Relaxed structures: SnZnTe2

In SnZnTe2, every Te atom was replaced by S or Se. Each began in the structure of SnZnTe2, and the atoms and the lattice relaxed within its symmetry.

SnZnS2 (P4/mmm), unstable to distortion according to a learned potential, relaxed in PBE (VASP):
{"group": "P4/mmm", "cell": {"a": 3.371, "c": 6.721}, "sites": [["S", "2h", 0.5, 0.5, 0.2689], ["Sn", "1a", 0, 0, 0], ["Zn", "1b", 0, 0, 0.5]]}

SnZnSe2 (P4/mmm), held on the lattice of SnZnTe2, relaxed in PBE (VASP):
{"group": "P4/mmm", "cell": {"a": 3.859, "c": 7.115}, "sites": [["Se", "2h", 0.5, 0.5, 0.2623], ["Sn", "1a", 0, 0, 0], ["Zn", "1b", 0, 0, 0.5]]}
